Crystal record: In5GaN3As3 (Cm)

This crystal was derived from In5GaP3As3 (Cm; itself made from InP by substitution) by replacing P by N.

The geometry is from PBEsol (VASP, 520 eV cutoff) under symmetry constraints. Values from the machine-learned potential PET-MAD-S 1.6 follow a separate relaxation.

Computing times, on virtual CPUs of a shared server
Method | k-points | One run
PBEsol (VASP) | 8×8×3 | 3.2 min on 12 CPUs
PET-MAD-S 1.6 | n/a | under 1 s on 1 CPU
One run is the wall time to compute the 12-atom cell from scratch, at fixed geometry with those k-points, plus any analysis of its bands, orbitals and charges, which differs between methods.

The density of states is a broadened average over interpolated bands, and can be 20% or more from the value at the Fermi level itself.

{"space_group": "Cm (No. 8)", "abc_angstrom": [12.75, 3.858, 10.827], "angles": [90, 114.26, 90], "sites": [["N", "2a", 0.8273, 0, 0.0434], ["N", "2a", 0.4988, 0, 0.9065], ["N", "2a", 0.1594, 0, 0.1763], ["Ga", "2a", 0.0128, 0, 0.4983], ["As", "2a", 0.5031, 0, 0.3619], ["As", "2a", 0.1657, 0, 0.7213], ["As", "2a", 0.8406, 0, 0.5343], ["In", "2a", 0.9862, 0, 0.0055], ["In", "2a", 0.3616, 0, 0.7034], ["In", "2a", 0.6708, 0, 0.286], ["In", "2a", 0.3162, 0, 0.1399], ["In", "2a", 0.6575, 0, 0.8732]]}

At 0 K, PET-MAD-S 1.6 finds no imaginary vibration in a supercell of 48 atoms.

Property | PBEsol | PET-MAD-S 1.6
Formation energy (eV/atom) | −0.008 | −0.130
Volume per atom (Å³) | 20.23 | 20.36
Bulk modulus (GPa) | n/a | 87
Density of states within 0.4 eV of E_F (states/eV per atom) | 0.07 | n/a

It has no band gap in PBEsol.